Relaxed structures: In2GaAs2Sb

Films of In2GaAs2Sb with (010) faces were cut to different thicknesses. Each has the bulk's composition, and bare surfaces. Indices refer to the conventional cell of the ordered crystal (Imm2). The in-plane lattice was held at the bulk's, and all atoms relaxed.

The (010) surface of In2GaAs2Sb (Imm2), 6.5 Å film, relaxed in PBE (VASP):
6
Lattice="4.3855 -0.0003 0 -0.0005 6.2097 0 0 0 17.5007" pbc="T T F"
As 0 0.137 6.421
In 2.192 4.929 6.916
Ga 0 1.112 8.75
Sb 2.193 2.727 8.75
In 2.192 4.929 10.585
As 0 0.137 11.08

The (010) surface of In2GaAs2Sb (Imm2), 13.1 Å film, relaxed in PBE (VASP):
12
Lattice="4.3855 -0.0003 0 -0.0005 6.2097 0 0 0 24.0379" pbc="T T F"
As 0 0.188 6.399
In 2.192 5.037 7.019
Ga 0 1.287 8.642
Sb 2.193 2.84 8.798
As -0.001 6.189 10.805
In 2.192 4.64 11.052
In 0 1.536 12.985
As 2.192 3.084 13.232
Sb 0 5.945 15.24
Ga 2.192 4.392 15.396
In 0 1.932 17.019
As 2.193 3.293 17.639

The (010) surface of In2GaAs2Sb (Imm2), 19.6 Å film, relaxed in PBE (VASP):
18
Lattice="4.3855 -0.0003 0 -0.0005 6.2097 0 0 0 30.575" pbc="T T F"
As 0.001 0.224 6.402
In 2.193 5.067 7.004
Ga 0 1.313 8.652
Sb 2.193 2.868 8.779
As 0 0.016 10.82
In 2.192 4.673 11.022
In 0 1.558 13.021
As 2.192 3.104 13.192
Ga 2.192 4.466 15.287
Sb -0.001 6.012 15.287
As 2.192 3.104 17.383
In 0 1.558 17.554
In 2.192 4.673 19.553
As 0 0.016 19.755
Sb 2.193 2.868 21.796
Ga 0 1.313 21.923
In 2.193 5.067 23.571
As 0.001 0.224 24.173
